Relaxed structures: CdHgSeTe

Films of CdHgSeTe with (11-20) faces were cut to different thicknesses. Each has the bulk's composition, and bare surfaces. Indices refer to the conventional cell of the ordered crystal (R3m). The in-plane lattice was held at the bulk's, and all atoms relaxed.

The (11-20) surface of CdHgSeTe (R3m), 4.5 Å film, relaxed in PBEsol (GPAW):
8
Lattice="7.7112 0.0005 0 -2.5764 7.2769 0 0 0 15.2326" pbc="T T F"
Te 4.041 2.592 6.123
Se -1.118 6.232 6.405
Cd 6.267 3.802 7.248
Hg 3.65 0.109 7.289
Hg 2.362 3.748 7.944
Cd 7.556 0.164 7.985
Se 0.171 2.594 8.828
Te 2.753 6.23 9.11

The (11-20) surface of CdHgSeTe (R3m), 6.7 Å film, relaxed in PBEsol (GPAW):
12
Lattice="7.7112 0.0005 0 -2.5764 7.2769 0 0 0 17.4652" pbc="T T F"
Te 3.871 2.772 6.208
Se -1.32 6.3 6.448
Hg 3.542 0.148 6.932
Cd 6.301 3.786 7.056
Se 0.199 2.598 8.733
Hg 2.85 3.429 8.733
Te 2.723 6.265 8.733
Cd -2.324 7.178 8.733
Cd 6.301 3.786 10.409
Hg 3.542 0.148 10.533
Se -1.32 6.3 11.018
Te 3.871 2.772 11.257

The (11-20) surface of CdHgSeTe (R3m), 8.9 Å film, relaxed in PBEsol (GPAW):
16
Lattice="7.7112 0.0005 0 -2.5764 7.2769 0 0 0 19.6978" pbc="T T F"
Te 3.92 2.711 6.075
Se -1.28 6.308 6.48
Hg 3.563 0.178 7.093
Cd 6.202 3.823 7.185
Hg 2.604 3.552 8.357
Cd -2.394 7.241 8.639
Se 0.106 2.637 8.828
Te 2.674 6.298 8.927
Te 3.962 2.659 10.771
Se -1.182 6.275 10.87
Cd -1.105 3.603 11.059
Hg 1.316 7.191 11.341
Cd 7.49 0.185 12.513
Hg 2.275 3.816 12.605
Se 0.008 2.67 13.218
Te 2.632 6.349 13.623
